Hg5SSe4 (I4/mmm)

Hg5SSe4 was modelled from Pb5SSe4 (I4/mmm) by replacing Pb by Mg, then replacing Mg by Hg.

How was it computed?
The geometry is from PBEsol (our DFT code, 420 eV cutoff) under symmetry constraints. Values from the hybrid HSE06 (our DFT code) and the machine-learned potential SevenNet-l3i5 follow a separate relaxation.

Computing times, on virtual CPUs of a shared AMD EPYC server
Method | k-points | One run
PBEsol (our DFT code) | 7×7×7 | 48 s on 1 CPU
TM (VASP) | 7×7×7 | not given
r2SCAN (VASP) | 7×7×7 | not given
HSE06 (our DFT code) | 7×7×7 | 46 s on 16 CPUs
SevenNet-l3i5 | n/a | under 1 s on 1 CPU
One run is the wall time to compute the 10-atom cell from scratch, at fixed geometry with those k-points, plus any analysis of its bands, orbitals and charges, which differs between methods.

A machine-learned potential finds that this structure, once disturbed, distorts and gains at least 113 meV per atom. PBEsol: This metal's shear constants change too much with the k-mesh or smearing to give. The formation energy's elemental references include the S8 molecule. HSE06 tends to make a metal's bands too wide and its moments too large, so a GGA is often nearer to measurement. The density of states is a broadened average over interpolated bands, and can be 20% or more from the value at the Fermi level itself.

Where are the atoms?
{"space_group": "I4/mmm (No. 139)", "abc_angstrom": [3.973, 3.973, 28.238], "angles": [90, 90, 90], "sites": [["S", "2b", 0, 0, 0.5], ["Se", "4e", 0, 0, 0.0978], ["Se", "4e", 0, 0, 0.3014], ["Hg", "2a", 0, 0, 0], ["Hg", "4e", 0, 0, 0.2], ["Hg", "4e", 0, 0, 0.4035]]}

What is known of its stability?
At 0 K, PBEsol finds no imaginary vibration at the zone centre, though SevenNet-l3i5 finds a vibration that is very soft or unstable.

What does the calculation predict?
Property | PBEsol | HSE06 | SevenNet-l3i5
Formation energy (eV/atom) | −0.106 | −0.082 | −0.032
Volume per atom (Å³) | 22.29 | 23.08 | 24.06
Bulk modulus (GPa) | 73 | 65 | 55
Density of states at E_F (states/eV per atom) | 0.47 | 0.33 | n/a

It has no band gap in PBEsol. It has none in HSE06 either. Local-orbital vdW-DF-C09 in the program SIESTA disagrees on the formation energy, giving −0.350 eV/atom.